Relaxed structures: C

One point defect at a time was put into pure C: C vacancy (site 1 of 2); C vacancy (site 2 of 2); C interstitial. The perfect cell has 36 atoms. Its lattice was held, and the atoms relaxed.

A neutral C interstitial in C (P63/mmc), 36-atom cell, spin-polarized, relaxed in rev-vdW-DF2 (VASP):
{"group": "R3m", "cell": {"a": 7.397, "c": 19.917}, "sites": [["C", "3a", 0, 0, 0.0643], ["C", "3a", 0, 0, 0.3587], ["C", "3a", 0, 0, 0.6914], ["C", "3a", 0, 0, 0.9858], ["C", "9b", 0.1105, 0.5553, 0.5235], ["C", "9b", 0.1105, 0.5553, 0.1915], ["C", "9b", 0.1106, 0.5553, 0.8603], ["C", "9b", 0.211, 0.1055, 0.0251], ["C", "9b", 0.2208, 0.1104, 0.3586], ["C", "9b", 0.2216, 0.4432, 0.3583], ["C", "9b", 0.2219, 0.4439, 0.8601], ["C", "9b", 0.2219, 0.4439, 0.1921], ["C", "9b", 0.222, 0.4439, 0.5232], ["C", "18c", 0.0024, 0.3355, 0.0251]]}
